Relaxed structures: MgNi2P2

In MgNi2P2, one Ni atom in 10 was replaced by Al, Fe or Co. All runs used one cell of 25 atoms, in which the atoms and the lattice relaxed.

MgNi2P2 (I4/mmm), relaxed in r2SCAN+rVV10:
{"group": "I4/mmm", "cell": {"a": 3.806, "c": 8.983}, "sites": [["Mg", "2a", 0, 0, 0], ["Ni", "4d", 0, 0.5, 0.25], ["P", "4e", 0, 0, 0.3792]]}

MgNi2P2 (I4/mmm), relaxed in HSE06:
{"group": "I4/mmm", "cell": {"a": 3.831, "c": 8.893}, "sites": [["Mg", "2a", 0, 0, 0], ["Ni", "4d", 0, 0.5, 0.25], ["P", "4e", 0, 0, 0.3785]]}

MgNi2P2 (I4/mmm), relaxed in HISS:
{"group": "I4/mmm", "cell": {"a": 3.81, "c": 8.859}, "sites": [["Mg", "2a", 0, 0, 0], ["Ni", "4d", 0, 0.5, 0.25], ["P", "4e", 0, 0, 0.3789]]}

Al substituting for Ni in MgNi2P2 (I4/mmm), 1 in 10, relaxed in r2SCAN:
{"group": "I-4", "cell": {"a": 8.546, "c": 9.16}, "sites": [["Al", "2a", 0, 0, 0], ["Mg", "2d", 0, 0.5, 0.75], ["Mg", "8g", 0.0985, 0.2065, 0.2629], ["Ni", "2b", 0, 0, 0.5], ["Ni", "8g", 0.0959, 0.7074, 0.002], ["Ni", "8g", 0.0986, 0.6972, 0.4997], ["P", "4f", 0, 0.5, 0.1309], ["P", "8g", 0.1008, 0.2004, 0.6238], ["P", "8g", 0.1032, 0.2083, 0.8621]]}

Al substituting for Ni in MgNi2P2 (I4/mmm), 1 in 10, relaxed in PBEsol:
{"group": "I-4", "cell": {"a": 8.549, "c": 9.101}, "sites": [["Al", "2a", 0, 0, 0], ["Mg", "2d", 0, 0.5, 0.75], ["Mg", "8g", 0.0984, 0.2059, 0.262], ["Ni", "2b", 0, 0, 0.5], ["Ni", "8g", 0.0961, 0.7067, 0.0023], ["Ni", "8g", 0.0987, 0.6971, 0.4994], ["P", "4f", 0, 0.5, 0.1301], ["P", "8g", 0.1009, 0.2007, 0.6228], ["P", "8g", 0.1034, 0.2089, 0.8625]]}

Al substituting for Ni in MgNi2P2 (I4/mmm), 1 in 10, relaxed in r2SCAN+rVV10:
{"group": "I-4", "cell": {"a": 8.521, "c": 9.149}, "sites": [["Al", "2a", 0, 0, 0], ["Mg", "2d", 0, 0.5, 0.75], ["Mg", "8g", 0.0984, 0.2061, 0.2625], ["Ni", "2b", 0, 0, 0.5], ["Ni", "8g", 0.096, 0.7074, 0.0021], ["Ni", "8g", 0.0987, 0.6972, 0.4997], ["P", "4f", 0, 0.5, 0.131], ["P", "8g", 0.1008, 0.2005, 0.6238], ["P", "8g", 0.1032, 0.2084, 0.8619]]}

Al substituting for Ni in MgNi2P2 (I4/mmm), 1 in 10, relaxed in HSE06:
{"group": "I-4", "cell": {"a": 8.575, "c": 9.071}, "sites": [["Al", "2a", 0, 0, 0], ["Mg", "2d", 0, 0.5, 0.75], ["Mg", "8g", 0.099, 0.2068, 0.2643], ["Ni", "2b", 0, 0, 0.5], ["Ni", "8g", 0.0955, 0.7077, 0.0022], ["Ni", "8g", 0.0975, 0.6962, 0.5004], ["P", "4f", 0, 0.5, 0.1308], ["P", "8g", 0.1012, 0.1999, 0.6227], ["P", "8g", 0.1035, 0.2084, 0.8618]]}

Al substituting for Ni in MgNi2P2 (I4/mmm), 1 in 10, relaxed in HISS:
{"group": "I-4", "cell": {"a": 8.53, "c": 9.035}, "sites": [["Al", "2a", 0, 0, 0], ["Mg", "2d", 0, 0.5, 0.75], ["Mg", "8g", 0.0991, 0.2068, 0.2653], ["Ni", "2b", 0, 0, 0.5], ["Ni", "8g", 0.0955, 0.7078, 0.0022], ["Ni", "8g", 0.0973, 0.6961, 0.5002], ["P", "4f", 0, 0.5, 0.1315], ["P", "8g", 0.1009, 0.1997, 0.6232], ["P", "8g", 0.1034, 0.2084, 0.8614]]}

Fe substituting for Ni in MgNi2P2 (I4/mmm), 1 in 10, relaxed in r2SCAN:
{"group": "I-4", "cell": {"a": 8.528, "c": 8.98}, "sites": [["Fe", "2a", 0, 0, 0], ["Mg", "2d", 0, 0.5, 0.75], ["Mg", "8g", 0.1002, 0.2002, 0.251], ["Ni", "2b", 0, 0, 0.5], ["Ni", "8g", 0.097, 0.7027, 0.9993], ["Ni", "8g", 0.1019, 0.699, 0.5018], ["P", "4f", 0, 0.5, 0.1289], ["P", "8g", 0.0987, 0.1944, 0.8714], ["P", "8g", 0.1, 0.201, 0.628]]}

Fe substituting for Ni in MgNi2P2 (I4/mmm), 1 in 10, relaxed in PBEsol:
{"group": "I-4", "cell": {"a": 8.539, "c": 8.906}, "sites": [["Fe", "2a", 0, 0, 0], ["Mg", "2d", 0, 0.5, 0.75], ["Mg", "8g", 0.1002, 0.2, 0.2509], ["Ni", "2b", 0, 0, 0.5], ["Ni", "8g", 0.0972, 0.7024, 0.9994], ["Ni", "8g", 0.1023, 0.699, 0.5019], ["P", "4f", 0, 0.5, 0.1279], ["P", "8g", 0.0987, 0.1944, 0.872], ["P", "8g", 0.1001, 0.2012, 0.6269]]}

Fe substituting for Ni in MgNi2P2 (I4/mmm), 1 in 10, relaxed in r2SCAN+rVV10:
{"group": "I-4", "cell": {"a": 8.503, "c": 8.97}, "sites": [["Fe", "2a", 0, 0, 0], ["Mg", "2d", 0, 0.5, 0.75], ["Mg", "8g", 0.1003, 0.2002, 0.251], ["Ni", "2b", 0, 0, 0.5], ["Ni", "8g", 0.097, 0.7025, 0.9993], ["Ni", "8g", 0.1018, 0.699, 0.5018], ["P", "4f", 0, 0.5, 0.129], ["P", "8g", 0.0988, 0.1945, 0.8712], ["P", "8g", 0.1001, 0.2009, 0.6282]]}

Fe substituting for Ni in MgNi2P2 (I4/mmm), 1 in 10, relaxed in HSE06:
{"group": "I-4", "cell": {"a": 8.553, "c": 8.882}, "sites": [["Fe", "2a", 0, 0, 0], ["Mg", "2d", 0, 0.5, 0.75], ["Mg", "8g", 0.1003, 0.2003, 0.2511], ["Ni", "2b", 0, 0, 0.5], ["Ni", "8g", 0.0954, 0.7049, 0.9996], ["Ni", "8g", 0.1022, 0.6981, 0.5022], ["P", "4f", 0, 0.5, 0.1285], ["P", "8g", 0.0983, 0.1933, 0.8711], ["P", "8g", 0.1003, 0.201, 0.6268]]}

Fe substituting for Ni in MgNi2P2 (I4/mmm), 1 in 10, relaxed in HISS:
{"group": "I-4", "cell": {"a": 8.507, "c": 8.851}, "sites": [["Fe", "2a", 0, 0, 0], ["Mg", "2d", 0, 0.5, 0.75], ["Mg", "8g", 0.1004, 0.2001, 0.2506], ["Ni", "2b", 0, 0, 0.5], ["Ni", "8g", 0.0951, 0.7048, 0.9994], ["Ni", "8g", 0.1007, 0.6978, 0.5023], ["P", "4f", 0, 0.5, 0.1293], ["P", "8g", 0.0986, 0.1935, 0.8709], ["P", "8g", 0.1008, 0.2004, 0.6275]]}

Co substituting for Ni in MgNi2P2 (I4/mmm), 1 in 10, relaxed in r2SCAN:
{"group": "I-4", "cell": {"a": 8.529, "c": 8.976}, "sites": [["Co", "2a", 0, 0, 0], ["Mg", "2d", 0, 0.5, 0.75], ["Mg", "8g", 0.1003, 0.2002, 0.2503], ["Ni", "2b", 0, 0, 0.5], ["Ni", "8g", 0.0986, 0.7007, 0.9991], ["Ni", "8g", 0.1016, 0.6997, 0.501], ["P", "4f", 0, 0.5, 0.1288], ["P", "8g", 0.0992, 0.1961, 0.872], ["P", "8g", 0.0998, 0.2003, 0.6291]]}

Co substituting for Ni in MgNi2P2 (I4/mmm), 1 in 10, relaxed in PBEsol:
{"group": "I-4", "cell": {"a": 8.541, "c": 8.901}, "sites": [["Co", "2a", 0, 0, 0], ["Mg", "2d", 0, 0.5, 0.75], ["Mg", "8g", 0.1003, 0.2, 0.2502], ["Ni", "2b", 0, 0, 0.5], ["Ni", "8g", 0.0988, 0.7005, 0.9992], ["Ni", "8g", 0.1016, 0.6997, 0.5011], ["P", "4f", 0, 0.5, 0.1278], ["P", "8g", 0.0992, 0.1961, 0.8727], ["P", "8g", 0.0999, 0.2004, 0.6281]]}

Co substituting for Ni in MgNi2P2 (I4/mmm), 1 in 10, relaxed in r2SCAN+rVV10:
{"group": "I-4", "cell": {"a": 8.504, "c": 8.967}, "sites": [["Co", "2a", 0, 0, 0], ["Mg", "2d", 0, 0.5, 0.75], ["Mg", "8g", 0.1003, 0.2002, 0.2503], ["Ni", "2b", 0, 0, 0.5], ["Ni", "8g", 0.0986, 0.7007, 0.999], ["Ni", "8g", 0.1015, 0.6997, 0.5009], ["P", "4f", 0, 0.5, 0.129], ["P", "8g", 0.0993, 0.1961, 0.8717], ["P", "8g", 0.0998, 0.2004, 0.6293]]}

Co substituting for Ni in MgNi2P2 (I4/mmm), 1 in 10, relaxed in HSE06:
{"group": "I-4", "cell": {"a": 8.57, "c": 8.85}, "sites": [["Co", "2a", 0, 0, 0], ["Mg", "2d", 0, 0.5, 0.75], ["Mg", "8g", 0.1004, 0.2009, 0.2506], ["Ni", "2b", 0, 0, 0.5], ["Ni", "8g", 0.0992, 0.7005, 0.9988], ["Ni", "8g", 0.1032, 0.6995, 0.5012], ["P", "4f", 0, 0.5, 0.1278], ["P", "8g", 0.0983, 0.1946, 0.873], ["P", "8g", 0.0991, 0.2002, 0.6285]]}

Co substituting for Ni in MgNi2P2 (I4/mmm), 1 in 10, relaxed in HISS:
{"group": "I-4", "cell": {"a": 8.519, "c": 8.821}, "sites": [["Co", "2a", 0, 0, 0], ["Mg", "2d", 0, 0.5, 0.75], ["Mg", "8g", 0.1005, 0.2011, 0.2509], ["Ni", "2b", 0, 0, 0.5], ["Ni", "8g", 0.0988, 0.7011, 0.9988], ["Ni", "8g", 0.1037, 0.6994, 0.5011], ["P", "4f", 0, 0.5, 0.1283], ["P", "8g", 0.0982, 0.1942, 0.8725], ["P", "8g", 0.099, 0.2002, 0.629]]}
